Relaxed structures from a DFT study of Cr on Nb's site in LiNbO3 (R3c)

They can include metastable forms and reference structures, such as a clean host or a free molecule. Learned potentials proposed many of the starting structures, and made any amorphous part.

A periodic cell (CrLi16Nb15O48, charge +1), relaxed in r2SCAN:
80
Lattice="-5.1376 -8.8986 0 -10.2753 0 0 -5.1376 -2.9662 -9.2559" pbc="T T T"
Li -12.839 -7.405 -9.24
Li -7.716 -7.417 -9.239
Li -10.269 -2.972 -9.239
Li -5.136 -2.963 -9.177
Nb -10.273 -5.93 -8.563
Nb -18.034 -10.404 -8.521
Nb -12.798 -10.416 -8.523
Nb -15.401 -5.875 -8.524
O -14.503 -10.578 -7.662
O -17.321 -8.853 -7.657
O -12.146 -8.854 -7.65
O -14.42 -7.273 -7.658
O -9.28 -7.288 -7.676
O -11.949 -6.124 -7.682
O -6.81 -6.098 -7.652
O -9.598 -4.391 -7.676
O -11.869 -2.853 -7.651
O -9.392 -10.641 -7.605
O -14.79 -4.35 -7.601
O -6.647 -2.814 -7.603
Li -15.413 -8.902 -6.95
Li -10.246 -8.922 -6.967
Li -12.867 -4.471 -6.966
Li -7.697 -4.419 -6.966
Nb -12.856 -7.43 -6.256
Nb -7.688 -7.416 -6.258
Nb -10.282 -2.949 -6.255
Cr -5.138 -2.967 -6.171
O -10.902 -10.513 -5.444
O -16.098 -10.323 -5.362
O -13.837 -8.782 -5.361
O -8.731 -8.767 -5.373
O -16.307 -7.593 -5.357
O -11.171 -7.645 -5.352
O -13.505 -5.853 -5.376
O -8.346 -5.845 -5.357
O -11.317 -4.306 -5.363
O -5.993 -4.187 -5.446
O -8.595 -3.173 -5.366
O -13.934 -3.096 -5.434
Li -10.277 -5.928 -4.663
Li -7.709 -10.337 -4.609
Li -15.375 -5.949 -4.611
Li -7.745 -1.508 -4.609
Nb -15.411 -8.896 -3.918
Nb -10.232 -8.827 -3.907
Nb -12.802 -4.514 -3.907
Nb -7.789 -4.451 -3.901
O -11.935 -9.107 -3.094
O -6.82 -9.075 -3.053
O -6.703 -5.787 -3.091
O -4.249 -4.632 -3.094
O -12.189 -2.909 -3.092
O -7.023 -2.907 -3.085
O -4.145 -1.364 -3.088
O -14.72 -7.357 -3.049
O -9.568 -7.342 -3.006
O -11.853 -5.838 -3.008
O -9.412 -4.612 -3.007
O -9.287 -1.371 -3.049
Li -5.137 -2.969 -2.351
Li -12.848 -7.452 -2.281
Li -7.673 -7.405 -2.282
Li -10.305 -2.944 -2.282
Nb -5.14 -5.921 -1.624
Nb -7.696 -1.485 -1.625
Nb -2.579 -1.487 -1.623
Nb -10.278 -5.933 -1.509
O -5.823 -4.387 -0.75
O -3.565 -2.85 -0.751
O -13.517 -8.839 -0.739
O -8.373 -8.847 -0.714
O -11.261 -7.313 -0.695
O -6.14 -7.284 -0.74
O -13.757 -6.124 -0.706
O -8.593 -6.092 -0.689
O -10.98 -4.391 -0.694
O -8.703 -2.822 -0.708
O -11.178 -1.672 -0.733
O -6.03 -1.661 -0.744

A periodic cell (CrLi16Nb15O48, charge -1, atomic moments summing to 1.8 μB), relaxed in r2SCAN:
80
Lattice="-5.1376 -8.8986 0 -10.2753 0 0 -5.1376 -2.9662 -9.2559" pbc="T T T"
Li -17.953 -7.421 -9.255
Li -12.863 -7.427 -9.254
Li -5.127 -2.957 -9.141
Nb -17.997 -10.38 -8.547
Nb -12.816 -10.41 -8.536
Nb -15.409 -5.895 -8.535
Nb -10.271 -5.929 -8.54
O -14.511 -10.57 -7.672
O -17.285 -8.833 -7.676
O -12.161 -8.841 -7.676
O -14.426 -7.289 -7.671
O -9.304 -7.307 -7.662
O -11.954 -6.093 -7.666
O -6.83 -6.116 -7.692
O -9.567 -4.406 -7.655
O -11.838 -2.848 -7.695
O -9.335 -10.589 -7.596
O -14.823 -4.373 -7.588
O -6.653 -2.795 -7.594
Li -15.409 -8.903 -6.955
Li -10.276 -8.972 -6.909
Li -12.909 -4.407 -6.923
Li -7.615 -4.42 -6.894
Cr -5.118 -2.925 -6.27
Nb -12.852 -7.419 -6.25
Nb -7.699 -7.418 -6.247
Nb -10.281 -2.96 -6.244
O -10.909 -10.404 -5.372
O -16.113 -10.317 -5.367
O -13.832 -8.791 -5.363
O -8.679 -8.778 -5.356
O -16.299 -7.579 -5.355
O -11.175 -7.615 -5.369
O -13.543 -5.895 -5.356
O -8.381 -5.876 -5.373
O -11.302 -4.318 -5.382
O -13.849 -3.181 -5.383
O -6.139 -4.239 -5.314
O -8.638 -3.125 -5.326
Li -5.146 -5.868 -4.661
Li -2.61 -1.511 -4.677
Li -10.266 -5.923 -4.589
Li -7.671 -1.514 -4.648
Nb -10.29 -8.947 -3.965
Nb -12.881 -4.429 -3.957
Nb -7.607 -4.438 -3.984
Nb -15.412 -8.895 -3.923
O -11.97 -9.089 -3.059
O -9.616 -7.406 -3.06
O -11.872 -5.786 -3.067
O -9.356 -4.666 -3.069
O -12.167 -2.896 -3.069
O -6.817 -9.067 -3.042
O -14.713 -7.373 -3.03
O -6.702 -5.837 -3.036
O -4.249 -4.635 -3.022
O -7.04 -2.91 -3
O -9.305 -1.366 -3.031
O -4.148 -1.383 -3.049
Li -12.813 -7.395 -2.303
Li -7.737 -7.413 -2.31
Li -10.253 -3.014 -2.332
Li -5.144 -2.972 -2.312
Nb -10.251 -5.905 -1.644
Nb -5.151 -5.937 -1.609
Nb -7.705 -1.471 -1.61
Nb -2.564 -1.488 -1.621
O -11.275 -7.272 -0.762
O -8.385 -8.858 -0.714
O -13.542 -8.839 -0.715
O -6.117 -7.315 -0.71
O -13.753 -6.107 -0.708
O -8.597 -6.131 -0.726
O -10.945 -4.379 -0.742
O -5.829 -4.398 -0.723
O -8.699 -2.821 -0.697
O -3.559 -2.848 -0.733
O -6.034 -1.65 -0.718
O -11.175 -1.647 -0.714
Li -10.287 -8.858 -0.004

A periodic cell (CrLi16Nb15O48, charge -3, atomic moments summing to 3.6 μB), relaxed in r2SCAN:
80
Lattice="-5.1376 -8.8986 0 -10.2753 0 0 -5.1376 -2.9662 -9.2559" pbc="T T T"
Li -5.139 -2.957 -9.135
Nb -12.828 -10.424 -8.588
Nb -10.257 -5.968 -8.588
Nb -17.988 -10.369 -8.54
Nb -15.409 -5.922 -8.544
O -14.544 -10.548 -7.667
O -17.275 -8.84 -7.66
O -14.426 -7.301 -7.674
O -9.296 -7.329 -7.655
O -6.826 -6.125 -7.691
O -11.851 -2.851 -7.689
O -9.341 -10.596 -7.611
O -12.196 -8.845 -7.648
O -11.958 -6.073 -7.646
O -14.79 -4.408 -7.607
O -9.591 -4.422 -7.62
O -6.699 -2.803 -7.612
Li -10.299 -9.004 -6.914
Li -15.399 -8.898 -6.947
Li -12.92 -4.384 -6.911
Li -7.61 -4.418 -6.9
Cr -5.144 -2.965 -6.353
Nb -12.805 -7.403 -6.287
Nb -10.242 -2.972 -6.285
Nb -7.715 -7.411 -6.238
O -16.309 -7.577 -5.351
O -11.153 -7.592 -5.362
O -8.398 -5.879 -5.367
O -16.119 -10.327 -5.345
O -10.903 -10.321 -5.326
O -8.658 -8.786 -5.337
O -13.842 -8.75 -5.33
O -13.553 -5.91 -5.327
O -11.266 -4.286 -5.334
O -6.17 -4.281 -5.333
O -13.776 -3.198 -5.336
O -8.608 -3.108 -5.33
Li -12.792 -10.371 -4.704
Li -5.16 -5.872 -4.681
Li -12.883 -1.537 -4.694
Li -10.273 -5.925 -4.569
Nb -10.323 -9.008 -3.988
Nb -15.395 -8.932 -3.971
Nb -12.913 -4.387 -4.039
Nb -7.586 -4.419 -3.986
O -9.62 -7.39 -3.068
O -11.858 -5.781 -3.066
O -9.34 -4.645 -3.076
O -11.988 -9.076 -3.031
O -6.812 -9.045 -3.015
O -14.741 -7.401 -2.982
O -6.705 -5.834 -3.04
O -4.255 -4.618 -2.986
O -12.173 -2.9 -3.006
O -7.009 -2.908 -2.989
O -9.297 -1.387 -3.022
O -4.152 -1.363 -3.002
Li -12.808 -7.366 -2.326
Li -7.76 -7.4 -2.322
Li -10.26 -3.045 -2.331
Li -5.126 -2.969 -2.285
Nb -10.285 -5.937 -1.71
Nb -5.114 -5.94 -1.656
Nb -2.519 -1.476 -1.661
Nb -7.717 -1.464 -1.607
O -11.294 -7.286 -0.755
O -8.62 -6.136 -0.754
O -10.936 -4.384 -0.753
O -13.56 -8.852 -0.693
O -8.397 -8.855 -0.694
O -6.124 -7.266 -0.669
O -13.735 -6.111 -0.699
O -5.837 -4.397 -0.7
O -8.691 -2.841 -0.701
O -3.562 -2.805 -0.691
O -11.149 -1.638 -0.701
O -6.046 -1.644 -0.713
Li -10.283 -8.856 -0.013
Li -7.729 -4.492 -0.012
Li -12.801 -4.434 -0.038

A periodic cell (CrLi16Nb15O48, charge -2, atomic moments summing to 2.7 μB), relaxed in r2SCAN:
80
Lattice="-5.1376 -8.8986 0 -10.2753 0 0 -5.1376 -2.9662 -9.2559" pbc="T T T"
Li -5.141 -2.962 -9.146
Nb -17.991 -10.384 -8.547
Nb -12.834 -10.386 -8.547
Nb -15.403 -5.919 -8.545
Nb -10.272 -5.93 -8.532
O -14.532 -10.564 -7.676
O -17.291 -8.833 -7.671
O -12.16 -8.825 -7.686
O -14.419 -7.306 -7.67
O -9.31 -7.312 -7.655
O -11.956 -6.088 -7.662
O -6.831 -6.125 -7.695
O -9.564 -4.407 -7.654
O -11.835 -2.853 -7.688
O -9.336 -10.605 -7.615
O -14.795 -4.413 -7.604
O -6.702 -2.783 -7.614
Li -15.412 -8.904 -6.959
Li -10.284 -8.994 -6.901
Li -12.913 -4.39 -6.896
Li -7.614 -4.423 -6.912
Cr -5.136 -2.964 -6.351
Nb -12.845 -7.417 -6.237
Nb -7.701 -7.414 -6.241
Nb -10.278 -2.962 -6.239
O -16.115 -10.319 -5.36
O -13.834 -8.797 -5.359
O -16.295 -7.58 -5.351
O -11.173 -7.591 -5.364
O -8.389 -5.875 -5.372
O -11.266 -4.332 -5.372
O -10.892 -10.317 -5.329
O -8.661 -8.77 -5.341
O -13.544 -5.913 -5.341
O -6.167 -4.268 -5.322
O -13.765 -3.205 -5.328
O -8.629 -3.113 -5.332
Li -5.138 -5.865 -4.669
Li -7.647 -1.508 -4.673
Li -2.619 -1.518 -4.67
Li -10.269 -5.93 -4.568
Nb -10.318 -9.005 -3.994
Nb -12.911 -4.354 -3.994
Nb -7.588 -4.435 -3.998
Nb -15.411 -8.896 -3.916
O -9.625 -7.389 -3.071
O -11.866 -5.766 -3.068
O -9.345 -4.648 -3.077
O -11.986 -9.082 -3.035
O -6.81 -9.058 -3.03
O -14.71 -7.379 -3.021
O -6.702 -5.839 -3.032
O -4.254 -4.645 -3.011
O -12.144 -2.882 -3.034
O -7.032 -2.902 -2.997
O -9.311 -1.37 -3.022
O -4.138 -1.367 -3.004
Li -12.798 -7.366 -2.321
Li -7.769 -7.409 -2.325
Li -10.249 -3.029 -2.331
Li -5.135 -2.97 -2.315
Nb -10.277 -5.928 -1.71
Nb -5.152 -5.935 -1.609
Nb -7.704 -1.468 -1.611
Nb -2.56 -1.488 -1.607
O -11.295 -7.276 -0.757
O -8.388 -8.856 -0.707
O -13.55 -8.846 -0.706
O -6.119 -7.311 -0.713
O -13.759 -6.108 -0.697
O -8.611 -6.139 -0.745
O -10.933 -4.384 -0.749
O -5.833 -4.394 -0.72
O -3.557 -2.853 -0.72
O -8.695 -2.83 -0.704
O -6.034 -1.652 -0.712
O -11.169 -1.639 -0.702
Li -10.291 -8.847 -0.013
Li -12.797 -4.46 -0.009
Li -7.737 -4.476 -0.011

A periodic cell (CrLi16Nb15O48, atomic moments summing to 0.9 μB), relaxed in r2SCAN:
80
Lattice="-5.1376 -8.8986 0 -10.2753 0 0 -5.1376 -2.9662 -9.2559" pbc="T T T"
Li -12.844 -7.412 -9.251
Li -15.417 -11.85 -9.247
Li -17.964 -7.419 -9.249
Li -5.137 -2.968 -9.15
Nb -18.034 -10.387 -8.524
Nb -12.798 -10.411 -8.526
Nb -15.404 -5.891 -8.53
Nb -10.264 -5.933 -8.549
O -14.508 -10.577 -7.671
O -17.306 -8.845 -7.666
O -12.157 -8.841 -7.663
O -14.422 -7.292 -7.667
O -9.297 -7.305 -7.665
O -11.952 -6.114 -7.682
O -6.826 -6.123 -7.689
O -9.583 -4.401 -7.658
O -11.866 -2.848 -7.668
O -9.383 -10.613 -7.593
O -14.804 -4.39 -7.581
O -6.639 -2.797 -7.608
Li -15.412 -8.901 -6.954
Li -12.885 -4.449 -6.957
Li -10.275 -8.957 -6.91
Li -7.638 -4.419 -6.928
Nb -12.854 -7.42 -6.256
Nb -10.285 -2.948 -6.253
Nb -7.694 -7.414 -6.25
Cr -5.117 -2.95 -6.196
O -10.915 -10.425 -5.375
O -16.108 -10.315 -5.367
O -13.835 -8.781 -5.362
O -8.697 -8.768 -5.358
O -16.299 -7.583 -5.357
O -11.179 -7.618 -5.358
O -13.525 -5.853 -5.378
O -8.352 -5.852 -5.374
O -11.325 -4.304 -5.373
O -6.107 -4.174 -5.396
O -13.927 -3.11 -5.421
O -8.63 -3.138 -5.339
Li -5.137 -5.872 -4.692
Li -7.713 -10.349 -4.618
Li -10.244 -5.927 -4.623
Li -7.683 -1.506 -4.637
Nb -15.401 -8.891 -3.919
Nb -10.28 -8.916 -3.949
Nb -12.818 -4.503 -3.915
Nb -7.7 -4.428 -3.937
O -11.961 -9.099 -3.059
O -6.695 -5.804 -3.081
O -9.379 -4.652 -3.063
O -4.249 -4.627 -3.078
O -12.179 -2.913 -3.086
O -4.138 -1.372 -3.061
O -6.812 -9.077 -3.048
O -14.709 -7.365 -3.036
O -9.607 -7.389 -3.04
O -11.867 -5.834 -3.029
O -7.036 -2.912 -3.014
O -9.293 -1.367 -3.038
Li -12.831 -7.439 -2.272
Li -7.706 -7.415 -2.322
Li -10.272 -2.987 -2.317
Li -5.133 -2.968 -2.329
Nb -10.254 -5.946 -1.572
Nb -5.143 -5.929 -1.623
Nb -7.705 -1.474 -1.604
Nb -2.569 -1.486 -1.619
O -8.374 -8.853 -0.712
O -13.541 -8.837 -0.715
O -11.268 -7.298 -0.719
O -6.128 -7.293 -0.732
O -13.752 -6.115 -0.711
O -8.581 -6.113 -0.717
O -10.953 -4.404 -0.737
O -5.819 -4.391 -0.744
O -3.563 -2.851 -0.742
O -8.706 -2.828 -0.706
O -11.174 -1.667 -0.725
O -6.035 -1.653 -0.721

A periodic cell (CrLi38Nb37O114, charge +1), relaxed in r2SCAN:
190
Lattice="7.7065 10.3818 4.6279 12.8441 -1.4831 -4.6279 -5.1376 11.8649 -4.6279" pbc="T T T"
Li 7.706 10.382 -9.148
O 8.344 9.002 -7.61
O 6.193 10.52 -7.61
O 8.583 11.623 -7.61
Li 5.148 8.933 -6.969
Li 10.243 8.888 -6.968
Li 7.732 13.323 -6.969
Nb 10.275 5.927 -6.237
Nb 2.566 10.384 -6.237
Cr 7.707 10.382 -6.176
Nb 10.28 14.832 -6.237
O 9.191 10.268 -5.45
O 12.155 3.024 -5.354
O 9.294 4.575 -5.352
O 6.836 5.761 -5.353
O 11.95 5.763 -5.35
O 4.519 7.514 -5.364
O 9.59 7.507 -5.376
O 1.585 9.016 -5.35
O 11.784 9.054 -5.364
O 6.866 9.155 -5.45
O -0.889 10.209 -5.355
O 4.276 10.189 -5.376
O 7.064 11.725 -5.45
O 1.885 11.911 -5.353
O 12.145 11.937 -5.353
O 4.141 13.447 -5.353
O 9.255 13.449 -5.376
O 6.818 14.577 -5.364
O 11.942 14.659 -5.353
O 11.855 17.912 -5.355
O 9.585 16.366 -5.35
Li 10.273 2.951 -4.617
Li 2.566 7.402 -4.63
Li 7.749 7.392 -4.595
Li 12.857 7.419 -4.63
Li 5.095 11.84 -4.595
Li -0.012 11.874 -4.617
Li 10.275 11.914 -4.595
Li 7.697 16.323 -4.629
Li 12.859 16.32 -4.617
Nb 10.315 -0.041 -3.889
Nb 7.701 4.437 -3.912
Nb 12.825 4.443 -3.907
Nb 10.304 8.831 -3.907
Nb 0.004 8.917 -3.906
Nb 5.065 8.906 -3.908
Nb -2.623 13.332 -3.889
Nb 12.857 13.349 -3.912
Nb 2.561 13.358 -3.912
Nb 7.749 13.406 -3.907
Nb 10.289 17.784 -3.907
Nb 15.427 17.852 -3.889
O 3.25 6.012 -3.053
O 6.149 7.566 -3.099
O 8.583 8.729 -3.097
O 13.719 8.707 -3.053
O 5.837 10.449 -3.097
O 10.925 10.44 -3.099
O 8.7 11.967 -3.097
O 6.047 13.14 -3.099
O 6.151 16.426 -3.053
O 8.615 -0.196 -3.036
O 5.811 1.539 -3.049
O 10.976 1.524 -3.032
O 3.56 3.092 -3.041
O 8.706 3.071 -3.038
O 13.824 3.085 -3.039
O 6.035 4.272 -3.041
O 11.16 4.263 -3.027
O 8.396 5.985 -3.048
O 13.518 5.988 -3.032
O 0.996 7.545 -3.032
O 11.24 7.509 -3.013
O -1.671 8.733 -3.038
O 3.453 8.758 -3.012
O 0.681 10.45 -3.027
O 16.093 10.435 -3.041
O -1.598 11.979 -3.032
O 3.555 11.983 -3.049
O 13.834 11.989 -3.041
O 0.876 13.171 -3.038
O 11.169 13.177 -3.049
O 16.311 13.162 -3.049
O -1.908 14.883 -3.036
O 3.251 14.884 -3.041
O 8.428 14.878 -3.012
O 13.538 14.902 -3.038
O 0.997 16.444 -3.049
O 11.279 16.432 -3.027
O 16.413 16.457 -3.036
O 3.466 17.618 -3.041
O 8.605 17.612 -3.032
O 13.742 17.642 -3.032
O 10.966 19.327 -3.038
Li 7.701 1.468 -2.312
Li -0.009 5.93 -2.301
Li 5.14 5.94 -2.319
Li 10.262 5.9 -2.27
Li 15.42 5.925 -2.301
Li 2.549 10.41 -2.27
Li 7.707 10.381 -2.343
Li 12.837 10.38 -2.318
Li -0.01 14.844 -2.312
Li 5.143 14.826 -2.318
Li 10.31 14.835 -2.27
Li 15.429 14.833 -2.312
Li 7.709 19.289 -2.301
Nb 10.259 2.94 -1.609
Nb -0.013 2.96 -1.604
Nb 5.123 2.951 -1.593
Nb 2.546 7.389 -1.583
Nb 7.705 7.422 -1.622
Nb 12.879 7.407 -1.583
Nb 17.993 7.406 -1.604
Nb -0.013 11.891 -1.609
Nb 5.145 11.861 -1.622
Nb 10.27 11.859 -1.622
Nb 15.433 11.857 -1.593
Nb 2.565 16.334 -1.592
Nb 7.696 16.347 -1.583
Nb 12.875 16.312 -1.609
Nb 5.14 20.776 -1.604
O 6.702 6.068 -0.751
O 11.945 11.668 -0.751
O 4.474 13.409 -0.751
O 1.878 0.062 -0.721
O 4.137 1.605 -0.716
O 1.655 2.774 -0.707
O 6.813 2.778 -0.73
O 4.45 4.505 -0.726
O 9.61 4.487 -0.721
O 1.574 6.032 -0.714
O 11.858 6.055 -0.722
O 4.24 7.242 -0.733
O 9.377 7.229 -0.736
O 14.54 7.245 -0.714
O 1.885 8.95 -0.722
O 12.16 8.948 -0.733
O 17.321 8.944 -0.706
O 7.022 8.961 -0.748
O 4.141 10.511 -0.736
O 9.279 10.499 -0.748
O 14.425 10.499 -0.726
O 19.559 10.493 -0.721
O 1.65 11.681 -0.721
O 6.819 11.686 -0.748
O 17.093 11.679 -0.717
O 9.602 13.405 -0.736
O 14.739 13.41 -0.73
O 1.568 14.957 -0.73
O 6.722 14.954 -0.733
O 11.861 14.978 -0.721
O 4.246 16.141 -0.726
O 9.379 16.14 -0.722
O 1.891 17.861 -0.716
O 7.007 17.867 -0.714
O 4.144 19.426 -0.707
O 1.684 20.59 -0.722
Li 2.566 4.425 0.023
Li 7.705 4.452 0.006
Li 5.138 8.903 0.009
Li 10.272 8.896 0.009
Li 15.436 8.908 0.023
Li 2.572 13.348 0.005
Li 7.711 13.346 0.009
Li 12.843 13.345 0.005
Li 5.119 17.813 0.024
Nb 5.134 5.931 0.701
Nb 10.28 5.932 0.713
Nb 2.566 10.376 0.713
Nb 7.706 10.381 0.702
Nb 12.845 10.379 0.701
Nb 5.138 14.833 0.701
Nb 10.272 14.835 0.713
O 3.458 5.746 1.589
O 5.82 7.472 1.583
O 10.958 7.468 1.593
O 3.558 9.022 1.593
O 8.704 9.022 1.578
O 13.845 9.02 1.589
O 6.03 10.198 1.578
O 11.169 10.203 1.583
O 8.386 11.925 1.578
O 6.13 13.47 1.583
O 8.603 14.654 1.593
O 5.817 16.378 1.589
Li 7.711 7.418 2.332
Li 5.138 11.859 2.332
Li 10.271 11.867 2.332

A periodic cell (CrLi38Nb37O114, charge -1, atomic moments summing to 1.8 μB), relaxed in r2SCAN:
190
Lattice="7.7065 10.3818 4.6279 12.8441 -1.4831 -4.6279 -5.1376 11.8649 -4.6279" pbc="T T T"
Li 7.714 10.386 -9.14
O 8.31 8.975 -7.592
O 6.189 10.546 -7.595
O 8.641 11.659 -7.588
Li 5.22 8.925 -6.894
Li 10.214 8.937 -6.921
Li 7.714 13.288 -6.912
Nb 10.278 5.929 -6.241
Nb 2.571 10.381 -6.232
Cr 7.726 10.421 -6.25
Nb 10.282 14.833 -6.238
O 12.167 3.024 -5.368
O 9.288 4.562 -5.367
O 6.815 5.757 -5.366
O 11.956 5.758 -5.367
O 4.466 7.47 -5.366
O 9.587 7.454 -5.353
O 1.568 9.014 -5.371
O 11.827 9.034 -5.372
O -0.894 10.204 -5.365
O 9.27 10.163 -5.377
O 7.082 11.845 -5.365
O 1.877 11.925 -5.368
O 12.156 11.92 -5.371
O 4.154 13.465 -5.368
O 9.304 13.476 -5.354
O 6.815 14.629 -5.371
O 11.96 14.66 -5.364
O 9.594 16.378 -5.367
O 11.853 17.92 -5.363
O 6.7 9.099 -5.319
O 4.215 10.223 -5.331
Li 7.698 7.471 -4.662
Li 10.24 11.841 -4.675
Li 10.283 2.96 -4.619
Li 2.588 7.427 -4.616
Li 12.834 7.429 -4.625
Li 5.174 11.84 -4.648
Li -0.003 11.868 -4.619
Li 7.708 16.297 -4.624
Li 12.851 16.317 -4.616
Nb 5.247 8.914 -3.979
Nb 7.694 13.298 -3.959
Nb 10.309 -0.033 -3.889
Nb 7.709 4.457 -3.927
Nb 12.869 4.451 -3.936
Nb -0.004 8.892 -3.925
Nb 10.232 8.918 -3.949
Nb -2.593 13.348 -3.894
Nb 2.579 13.345 -3.926
Nb 12.841 13.341 -3.925
Nb 10.278 17.804 -3.921
Nb 15.418 17.836 -3.887
O 5.824 1.537 -3.052
O 10.965 1.541 -3.051
O 8.703 3.086 -3.054
O 6.035 4.27 -3.053
O 11.184 4.272 -3.055
O 0.992 7.535 -3.054
O 11.259 7.559 -3.057
O 3.499 8.694 -3.06
O 10.948 10.448 -3.07
O -1.566 11.983 -3.058
O 0.898 13.17 -3.052
O 6.023 13.158 -3.056
O -1.875 14.898 -3.051
O 3.254 14.888 -3.05
O 8.369 14.859 -3.058
O 13.53 14.882 -3.05
O 6.129 16.429 -3.051
O 11.26 16.43 -3.05
O 8.599 17.612 -3.052
O 13.725 17.609 -3.055
O 8.607 -0.189 -3.044
O 3.565 3.082 -3.049
O 13.841 3.081 -3.049
O 3.262 5.974 -3.048
O 8.401 5.984 -3.039
O 13.53 5.998 -3.049
O 6.15 7.518 -3.039
O -1.684 8.731 -3.048
O 8.595 8.719 -3.018
O 13.734 8.726 -3.049
O 0.69 10.431 -3.05
O 5.82 10.444 -3.007
O 16.099 10.439 -3.043
O 3.56 11.987 -3.038
O 8.699 11.969 -3.048
O 13.837 11.984 -3.049
O 11.166 13.168 -3.048
O 16.308 13.168 -3.044
O 0.996 16.435 -3.043
O 16.406 16.441 -3.045
O 3.465 17.618 -3.042
O 10.975 19.334 -3.038
Li 7.712 1.479 -2.312
Li 0.013 5.932 -2.307
Li 5.147 5.931 -2.304
Li 10.288 5.939 -2.315
Li 15.413 5.939 -2.304
Li 2.591 10.359 -2.326
Li 7.705 10.38 -2.309
Li 12.836 10.385 -2.314
Li 0.005 14.83 -2.308
Li 5.138 14.824 -2.309
Li 10.261 14.824 -2.319
Li 15.415 14.832 -2.309
Li 7.705 19.274 -2.306
Nb 0 2.96 -1.604
Nb 5.139 2.96 -1.604
Nb 10.278 2.966 -1.622
Nb 7.703 7.41 -1.606
Nb 12.832 7.42 -1.62
Nb 17.993 7.413 -1.603
Nb 2.607 7.453 -1.642
Nb 0.001 11.862 -1.619
Nb 5.139 11.864 -1.608
Nb 10.274 11.862 -1.618
Nb 15.426 11.863 -1.599
Nb 2.566 16.323 -1.598
Nb 7.71 16.297 -1.621
Nb 12.841 16.313 -1.613
Nb 5.135 20.774 -1.601
O 1.878 0.059 -0.714
O 4.15 1.605 -0.735
O 1.673 2.783 -0.716
O 6.822 2.789 -0.737
O 4.462 4.509 -0.733
O 9.598 4.505 -0.735
O 6.722 6.043 -0.722
O 1.589 6.076 -0.746
O 11.854 6.052 -0.735
O 4.261 7.239 -0.724
O 9.387 7.231 -0.728
O 14.513 7.244 -0.733
O 1.891 8.964 -0.734
O 7.026 8.951 -0.718
O 12.152 8.961 -0.736
O 17.316 8.951 -0.71
O 4.146 10.508 -0.722
O 9.284 10.501 -0.727
O 14.418 10.5 -0.733
O 19.571 10.494 -0.715
O 1.675 11.685 -0.732
O 6.814 11.691 -0.717
O 11.951 11.684 -0.739
O 17.092 11.68 -0.723
O 4.454 13.412 -0.731
O 9.589 13.401 -0.739
O 14.731 13.405 -0.736
O 1.577 14.948 -0.734
O 6.714 14.942 -0.733
O 11.849 14.943 -0.74
O 4.248 16.136 -0.73
O 9.384 16.134 -0.737
O 7.022 17.843 -0.739
O 1.89 17.857 -0.728
O 4.141 19.42 -0.708
O 1.681 20.597 -0.713
Li 7.714 4.444 0.014
Li 2.575 4.46 -0.001
Li 5.141 8.903 0.015
Li 10.273 8.896 0.012
Li 15.418 8.903 0.011
Li 2.57 13.348 0.01
Li 7.711 13.346 0.014
Li 12.848 13.345 0.006
Li 5.133 17.799 0.008
Nb 5.142 5.934 0.706
Nb 10.276 5.933 0.704
Nb 2.568 10.383 0.705
Nb 7.71 10.381 0.708
Nb 12.843 10.379 0.703
Nb 5.139 14.826 0.704
Nb 10.28 14.829 0.702
O 3.464 5.762 1.578
O 5.831 7.474 1.592
O 10.955 7.473 1.589
O 3.565 9.026 1.591
O 8.699 9.016 1.59
O 13.832 9.014 1.571
O 6.033 10.206 1.59
O 11.164 10.206 1.586
O 8.398 11.919 1.589
O 6.131 13.463 1.589
O 8.602 14.642 1.582
O 5.828 16.37 1.575
Li 7.713 7.412 2.342
Li 5.138 11.864 2.341
Li 10.281 11.868 2.337
